Relaxed structures: HfZrV2Si2Ge2

A uniaxial stress strained HfZrV2Si2Ge2 along [001]. Positive strain is tensile. Indices refer to the conventional cell of the ordered crystal (Pmm2). The atoms and the rest of the lattice relaxed, so that the only stress is the imposed one.

HfZrV2Si2Ge2 (Pmm2), unstable to distortion according to a learned potential, relaxed in PBEsol (VASP):
{"group": "Pmm2", "cell": {"a": 3.991, "b": 13.391, "c": 4.754}, "sites": [["Ge", "2h", 0.5, 0.126, 0.4337], ["Ge", "2h", 0.5, 0.376, 0.4188], ["Hf", "2g", 0, 0.3767, 0.0036], ["Si", "1c", 0.5, 0, 0.8592], ["Si", "1d", 0.5, 0.5, 0.8524], ["Si", "2h", 0.5, 0.2532, 0.8558], ["V", "1a", 0, 0, 0.5113], ["V", "1b", 0, 0.5, 0.5101], ["V", "2g", 0, 0.2526, 0.5108], ["Zr", "2g", 0, 0.1266, 0.0047]]}

HfZrV2Si2Ge2 (Pmm2), -0.75% uniaxial strain along [001], relaxed in PBEsol (VASP):
{"group": "Pmm2", "cell": {"a": 3.977, "b": 13.511, "c": 4.719}, "sites": [["Ge", "2h", 0.5, 0.1261, 0.4363], ["Ge", "2h", 0.5, 0.3761, 0.4211], ["Hf", "2g", 0, 0.3766, 0.9999], ["Si", "1c", 0.5, 0, 0.8628], ["Si", "1d", 0.5, 0.5, 0.8566], ["Si", "2h", 0.5, 0.253, 0.8598], ["V", "1a", 0, 0, 0.5082], ["V", "1b", 0, 0.5, 0.5073], ["V", "2g", 0, 0.2528, 0.5079], ["Zr", "2g", 0, 0.1265, 0.0015]]}

HfZrV2Si2Ge2 (Pmm2), -1.5% uniaxial strain along [001], relaxed in PBEsol (VASP):
{"group": "Pmm2", "cell": {"a": 3.967, "b": 13.615, "c": 4.683}, "sites": [["Ge", "2h", 0.5, 0.1262, 0.4383], ["Ge", "2h", 0.5, 0.3762, 0.4233], ["Hf", "2g", 0, 0.3765, 0.9967], ["Si", "1c", 0.5, 0, 0.8663], ["Si", "1d", 0.5, 0.5, 0.8611], ["Si", "2h", 0.5, 0.2529, 0.8637], ["V", "1a", 0, 0, 0.5049], ["V", "1b", 0, 0.5, 0.5046], ["V", "2g", 0, 0.253, 0.5049], ["Zr", "2g", 0, 0.1265, 0.9986]]}

HfZrV2Si2Ge2 (Pmm2), -2.25% uniaxial strain along [001], relaxed in PBEsol (VASP):
{"group": "Pmm2", "cell": {"a": 3.956, "b": 13.724, "c": 4.648}, "sites": [["Ge", "2h", 0.5, 0.1262, 0.4405], ["Ge", "2h", 0.5, 0.3762, 0.4258], ["Hf", "2g", 0, 0.3765, 0.9937], ["Si", "1c", 0.5, 0, 0.8695], ["Si", "1d", 0.5, 0.5, 0.8657], ["Si", "2h", 0.5, 0.2528, 0.8675], ["V", "1a", 0, 0, 0.5013], ["V", "1b", 0, 0.5, 0.5017], ["V", "2g", 0, 0.2533, 0.5017], ["Zr", "2g", 0, 0.1265, 0.9958]]}

HfZrV2Si2Ge2 (Pmm2), -2.25% uniaxial strain along [001], other dimensions held, relaxed in PBEsol (VASP):
{"group": "Pmm2", "cell": {"a": 3.992, "b": 13.389, "c": 4.648}, "sites": [["Ge", "2h", 0.5, 0.126, 0.4344], ["Ge", "2h", 0.5, 0.376, 0.4205], ["Hf", "2g", 0, 0.3765, 0.9987], ["Si", "1c", 0.5, 0, 0.867], ["Si", "1d", 0.5, 0.5, 0.8607], ["Si", "2h", 0.5, 0.2528, 0.8638], ["V", "1a", 0, 0, 0.5067], ["V", "1b", 0, 0.5, 0.5057], ["V", "2g", 0, 0.2525, 0.5063], ["Zr", "2g", 0, 0.1265, 0.0001]]}
